Orthorhombic Bi2O2IBr from first principles

Bi2O2IBr was modelled from BiSBr (Pnma) by replacing S by O, then replacing 50% of the Br by I in an ordered pattern.

How was it computed?
Structure relaxed by r2SCAN in our DFT code. Also run on that structure: the hybrid HSE06@PBE (GPAW). Relaxed separately: PBEsol (our DFT code).

Computing times, on virtual CPUs of a shared Intel Xeon (Granite Rapids) server
Method | k-points | One run
r2SCAN (our DFT code) | 4×7×3 | 2.4 min on 2 CPUs
PBEsol (our DFT code) | 4×7×3 | 4.2 min on 1 CPU
r2SCAN (our DFT code, second run) | 4×7×3 | 2.1 min on 1 CPU
HSE06@PBE (GPAW) | 2×4×2 | not given
One run is the wall time to compute the 12-atom cell from scratch, at fixed geometry with those k-points, plus any analysis of its bands, orbitals and charges, which differs between methods.

Spin-orbit coupling is left out of the properties listed below, though the crystal holds Bi and I. The formation energy's elemental references include the Br2 molecule and the I2 molecule.

Where are the atoms?
The crystal is orthorhombic, Pmn21 (No. 31), with a = 3.970 Å, b = 7.637 Å, c = 9.689 Å. Its sites are O 2a (0, 0.853, 0.972), 2a (0, 0.367, 0.532); I 2a (0, 0.293, 0.170); Br 2a (0, 0.809, 0.323); Bi 2a (0, 0.092, 0.575), 2a (0, 0.577, 0.927).

What is known of its stability?
At 0 K, r2SCAN finds no imaginary vibration at the zone centre, though the machine-learned potential SevenNet-0 finds almost no stiffness against one strain. Its r2SCAN energy of mixing from BiOBr and BiOI in the Pnma structure is +13 meV/atom.

What does the calculation predict?
Method | Band gap (eV) | Formation energy (eV/atom) | Volume per atom (Å³) | Mean static permittivity
r2SCAN | 2.44 | −1.116 | 24.48 | 31.2
HSE06@PBE | 2.86 | n/a | n/a | n/a
PBEsol | 2.06 | −1.077 | 23.26 | 28.0

In r2SCAN the gap is indirect; the valence edge is mainly I p; the conduction edge is mainly Bi p.

What has been measured?
A sample of this composition has been made, with a cell that fits P4/nmm (Kong et al., 2019).